Crystal record: CoRu3AgCd3 (P4mm)

This crystal was built from CoNi3AgCd3 (P4mm; itself made from PdCu3 by substitution) by replacing Ni by Au, then replacing Au by Ru.

How was it computed?
PBE: plane-wave DFT (VASP), gave the structure
PET-OMat-S: machine-learned potential, relaxed for itself
r2SCAN: meta-GGA DFT (VASP), at the PBE geometry

Computing times, on virtual CPUs of a shared server
Method | k-points | One run
PBE (VASP) | 9×9×5 | 3.3 min on 4 CPUs
r2SCAN (VASP) | 9×9×5 | 7.8 min on 8 CPUs
PET-OMat-S | n/a | under 1 s on 1 CPU
One run is the wall time to compute the 8-atom cell from scratch, at fixed geometry with those k-points, plus any analysis of its bands, orbitals and charges, which differs between methods.

A machine-learned potential finds that this structure, once disturbed, distorts and gains at least 10 meV per atom. The density of states is a broadened average over interpolated bands, and can be 20% or more from the value at the Fermi level itself. The spins were started parallel, and another order may lie lower.

What does the calculation predict?
Property | Method and value
Formation energy (eV/atom) | PBE gives 0.352, PET-OMat-S gives 0.342
Spin moment per atom (μB) | PBE gives 0.35, r2SCAN gives 0.63
Volume per atom (Å³) | PBE gives 16.70, PET-OMat-S gives 16.50
Bulk modulus (GPa) | PET-OMat-S gives 103
Density of states at E_F (states/eV per atom) | PBE gives 1.10, r2SCAN gives 0.66

It has no band gap in PBE, and the states at the Fermi level are mainly Ru d and Co d.

What is known of its stability?
At 0 K, PET-OMat-S finds it unstable, with imaginary vibration in a supercell of 32 atoms (down to 58i cm⁻¹). In PBE it is unstable against its elements.

Where are the atoms?
The crystal is tetragonal (P4mm). Its primitive cell in fractional coordinates:
a, b, c = 4.025, 4.025, 8.245 Å; α, β, γ = 90°, 90°, 90°
Co 0 0 0.063
Ru 0.5 0 0.254
Ru 0 0.5 0.254
Ru 0.5 0.5 0.4523
Ag 0 0 0.4903
Cd 0.5 0.5 0.0077
Cd 0.5 0 0.7394
Cd 0 0.5 0.7394